Ti3Mo3C4 (P3m1)

Ti3Mo3C4 was built from Ti3Cr3C4 (P3m1; itself made from Ti3C2 by substitution) by replacing Cr by Mo.

Method
Structure relaxed by PBEsol in our DFT code. Relaxed separately: the hybrid HSE06 (our DFT code), the machine-learned potential PET-OMat-S and r2SCAN (VASP).

Computing times, on virtual CPUs of a shared AMD EPYC server
Method | k-points | One run
PBEsol (our DFT code) | 11×11×2 | 35 s on 1 CPU
mBEEF (VASP) | 11×11×2 | not given
r2SCAN (VASP) | 11×11×2 | not given
HSE06 (our DFT code) | 10×10×2 | 78 s on 4 CPUs
PET-OMat-S | n/a | under 1 s on 1 CPU
One run is the wall time to compute the 10-atom cell from scratch, at fixed geometry with those k-points, plus any analysis of its bands, orbitals and charges, which differs between methods.

A machine-learned potential finds that this structure, once disturbed, distorts and gains at least 104 meV per atom. The formation energy's elemental references include diamond-cubic C. HSE06 tends to make a metal's bands too wide and its moments too large, so a GGA is often nearer to measurement. The density of states is a broadened average over interpolated bands, and can be 20% or more from the value at the Fermi level itself.

Structure
Trigonal, P3m1 (No. 156), with a = 3.052 Å, c = 14.833 Å
C 1c (2/3, 1/3, 0.9083), 1b (1/3, 2/3, 0.4146), 1c (2/3, 1/3, 0.5897), 1b (1/3, 2/3, 0.0844)
Ti 1c (2/3, 1/3, 0.3449), 1c (2/3, 1/3, 0.1579), 1b (1/3, 2/3, 0.6610)
Mo 1b (1/3, 2/3, 0.8382), 1a (0, 0, 0.9985), 1a (0, 0, 0.5026)

Stability
At 0 K, PET-OMat-S finds it unstable, with imaginary vibration at the zone centre (down to 63i cm⁻¹).

Properties
Formation energy (eV/atom): PBEsol gives −0.315, HSE06 gives −0.308, PET-OMat-S gives −0.318, r2SCAN gives −0.336
Volume per atom (Å³): PBEsol gives 11.97, HSE06 gives 12.08, PET-OMat-S gives 12.34, r2SCAN gives 12.30
Density of states at E_F (states/eV per atom): PBEsol gives 0.73, HSE06 gives 0.48, r2SCAN gives 0.69

It has no band gap in PBEsol, and the states at the Fermi level are mainly Ti d and Mo d. It has none in HSE06 either.